Relaxed structures: KV5S8

One point defect at a time was put into KV5S8: S vacancy (site 4 of 4); V vacancy (site 1 of 3); V vacancy (site 2 of 3). The perfect cell has 28 atoms. Its lattice was held, and the atoms relaxed.

KV5S8 (C2/m), spin-polarized, relaxed in PBEsol:
{"group": "C2/m", "cell": {"a": 17.09, "b": 3.2, "c": 8.357, "beta": 104.12}, "sites": [["K", "2a", 0, 0, 0], ["S", "4i", 0.0735, 0, 0.684], ["S", "4i", 0.0848, 0.5, 0.3136], ["S", "4i", 0.1588, 0.5, 0.0034], ["S", "4i", 0.2412, 0.5, 0.6579], ["V", "2d", 0, 0.5, 0.5], ["V", "4i", 0.1454, 0, 0.4948], ["V", "4i", 0.2107, 0, 0.8592]]}

A neutral S vacancy (site 4 of 4) in KV5S8 (C2/m), 28-atom cell, spin-polarized, relaxed in PBEsol (doubtful: the cell, or its vacuum, may be too small for this result):
27
Lattice="0 6.3999 0 2.0632 0 -8.0979 -8.5448 -1.6 -0.0262" pbc="T T T"
S -3.782 0.005 -8.093
S -0.625 1.606 -8.104
S -3.758 3.21 -8.065
K -6.474 -1.555 -8.041
V -1.789 -0.078 -7.013
V -1.771 3.264 -6.988
S -2.848 1.594 -5.624
S -5.553 3.224 -5.585
S -0.012 -0.084 -5.458
S -5.705 0.065 -5.474
S 0.067 3.24 -5.278
S -2.768 4.782 -5.307
V -7.252 3.371 -4.182
V -1.914 0.257 -4.129
V -4.544 1.643 -4.104
V -1.859 2.898 -4.114
V -4.966 4.843 -4.09
V 0.977 1.331 -4.018
S -6.565 1.609 -2.778
S -3.691 -0.015 -2.674
S -3.665 3.249 -2.664
S -0.869 1.569 -2.549
S -6.616 4.752 -2.53
V -4.667 1.619 -1.155
V -4.648 4.792 -1.115
K -8.505 1.617 -0.091
S -2.621 4.793 -0.098

A neutral S vacancy (site 4 of 4) in KV5S8 (C2/m), 28-atom cell, spin-polarized, relaxed in r2SCAN (doubtful):
27
Lattice="0 7.0419 0 2.2095 0 -8.2518 -8.9428 -1.7605 0.0262" pbc="T T T"
K 2.206 3.47 -8.241
S -0.624 5.281 -8.226
S -0.759 1.75 -8.144
V -1.743 -0.094 -6.965
V -1.747 3.602 -6.982
S -5.92 -0.005 -5.656
S -5.835 3.53 -5.711
S -2.922 1.752 -5.508
S 0.085 -0.028 -5.313
S 0.091 3.548 -5.327
S -2.77 5.277 -5.247
V -5.121 1.747 -4.26
V -7.58 3.525 -4.304
V -5.087 5.301 -4.26
V -7.684 -0.003 -4.106
V -1.93 0.215 -4.055
V -1.921 3.294 -4.059
S -4.007 0.028 -2.795
S -3.979 3.504 -2.806
S -6.935 1.825 -2.74
S -0.79 1.753 -2.662
S -6.892 5.222 -2.74
V -4.916 1.788 -1.222
V -4.833 5.278 -1.191
K -8.912 -1.719 0.017
S -5.927 -0.016 -0.028
S -5.934 3.552 -0.017

A neutral V vacancy (site 1 of 3) in KV5S8 (C2/m), 28-atom cell, spin-polarized, relaxed in PBEsol:
{"group": "P-1", "cell": {"a": 6.4, "b": 8.357, "c": 8.693, "alpha": 103.87, "beta": 100.61, "gamma": 90.0}, "sites": [["K", "2i", 0.2448, 0.0004, 0.9998], ["S", "2i", 0.0438, 0.3228, 0.1763], ["S", "2i", 0.0803, 0.0021, 0.3202], ["S", "2i", 0.1213, 0.6579, 0.4809], ["S", "2i", 0.2053, 0.323, 0.8518], ["S", "2i", 0.2787, 0.6777, 0.1473], ["S", "2i", 0.3801, 0.3402, 0.5158], ["S", "2i", 0.4214, 0.9983, 0.6837], ["S", "2i", 0.459, 0.6892, 0.836], ["V", "1e", 0.5, 0.5, 0], ["V", "2i", 0.1493, 0.1442, 0.58], ["V", "2i", 0.1862, 0.5047, 0.7082], ["V", "2i", 0.3319, 0.4962, 0.29], ["V", "2i", 0.3596, 0.8567, 0.4224]]}

A neutral V vacancy (site 1 of 3) in KV5S8 (C2/m), 28-atom cell, spin-polarized, relaxed in r2SCAN (doubtful):
{"group": "P-1", "cell": {"a": 7.042, "b": 8.542, "c": 9.115, "alpha": 104.87, "beta": 101.14, "gamma": 90.0}, "sites": [["K", "2i", 0.2467, 0.0001, 0], ["S", "2i", 0.0453, 0.3138, 0.1824], ["S", "2i", 0.0831, 0.986, 0.3296], ["S", "2i", 0.1192, 0.6545, 0.4755], ["S", "2i", 0.2092, 0.3392, 0.844], ["S", "2i", 0.287, 0.6606, 0.1556], ["S", "2i", 0.3814, 0.3471, 0.5239], ["S", "2i", 0.4187, 0.0114, 0.672], ["S", "2i", 0.4583, 0.682, 0.8338], ["V", "1e", 0.5, 0.5, 0], ["V", "2i", 0.1478, 0.1512, 0.5782], ["V", "2i", 0.1705, 0.5204, 0.7046], ["V", "2i", 0.3181, 0.4796, 0.2952], ["V", "2i", 0.3588, 0.8473, 0.4227]]}

A neutral V vacancy (site 2 of 3) in KV5S8 (C2/m), 28-atom cell, spin-polarized, relaxed in PBEsol:
27
Lattice="0 6.3999 0 2.0632 0 -8.0979 -8.5448 -1.6 -0.0262" pbc="T T T"
S -0.643 1.596 -8.07
K -6.457 1.6 -7.979
V -1.817 -0.096 -6.968
V -1.802 3.298 -6.934
S -5.663 -0.071 -5.462
S 0.127 -0.014 -5.544
S -5.667 3.271 -5.459
S -2.791 1.588 -5.382
S 0.108 3.206 -5.446
S -2.773 4.815 -5.407
V -5.082 1.6 -4.174
V -1.512 -0.02 -4.017
V 1.023 1.449 -4.036
V -1.652 3.236 -4.041
V 1.02 4.944 -4.014
S -3.708 0.043 -2.767
S -3.729 3.157 -2.742
S -6.495 4.805 -2.68
S -6.68 1.594 -2.642
S -0.828 1.608 -2.582
S -0.829 4.799 -2.551
V -4.563 1.57 -1.208
V -4.638 4.819 -1.211
K -8.47 4.804 -0.072
S -2.665 4.803 -0.103
S -5.813 0.003 -0.02
S -5.788 3.193 -0.02
